Crystal record: SrCa2Zn2Ga7 (R-3m)

This crystal was built from SrCa2Zn9 (R-3m) by replacing 77.8% of the Zn by Ga in an ordered pattern.

PBEsol: plane-wave DFT, gave the structure
HSE06: hybrid DFT, relaxed for itself
PET-OMat-S: machine-learned potential, relaxed for itself

Computing times, on virtual CPUs of a shared AMD EPYC server
Method | k-points | One run
PBEsol | 7×7×7 | 71 s on 1 CPU
r2SCAN | 7×7×7 | 72 s on 1 CPU
HSE06 | 7×7×7 | 49 s on 16 CPUs
PET-OMat-S | n/a | under 1 s on 1 CPU
One run is the wall time to compute the 12-atom cell from scratch, at fixed geometry with those k-points, plus any analysis of its bands, orbitals and charges, which differs between methods.

HSE06 tends to make a metal's bands too wide and its moments too large, so a GGA is often nearer to measurement. The density of states is a broadened average over interpolated bands, and can be 20% or more from the value at the Fermi level itself.

{"space_group": "R-3m (No. 166, hexagonal axes)", "abc_angstrom": [5.597, 5.597, 25.734], "angles": [90, 90, 120], "sites": [["Ca", "6c", 0, 0, 0.1414], ["Ga", "3b", 0, 0, 0.5], ["Zn", "6c", 0, 0, 0.3369], ["Ga", "18h", 0.5055, 0.0109, 0.0824], ["Sr", "3a", 0, 0, 0]]}

At 0 K, PBEsol finds no imaginary vibration at the zone centre. Its PBEsol energy of mixing from SrCa2Zn9 and SrCa2Ga9 in the R-3m structure is −43 meV/atom.

Property | Method and value
Formation energy (eV/atom) | PBEsol gives −0.395, HSE06 gives −0.367, PET-OMat-S gives −0.371
Volume per atom (Å³) | PBEsol gives 19.39, HSE06 gives 20.36, PET-OMat-S gives 20.78
Bulk modulus (GPa) | PBEsol gives 58, PET-OMat-S gives 45
Density of states within 0.4 eV of E_F (states/eV per atom) | PBEsol gives 0.34, HSE06 gives 0.30
Shear modulus (GPa) | PBEsol gives 34, PET-OMat-S gives 28
Debye temperature from elasticity (K) | PBEsol gives 301, PET-OMat-S gives 279

It has no band gap in PBEsol. It has none in HSE06 either.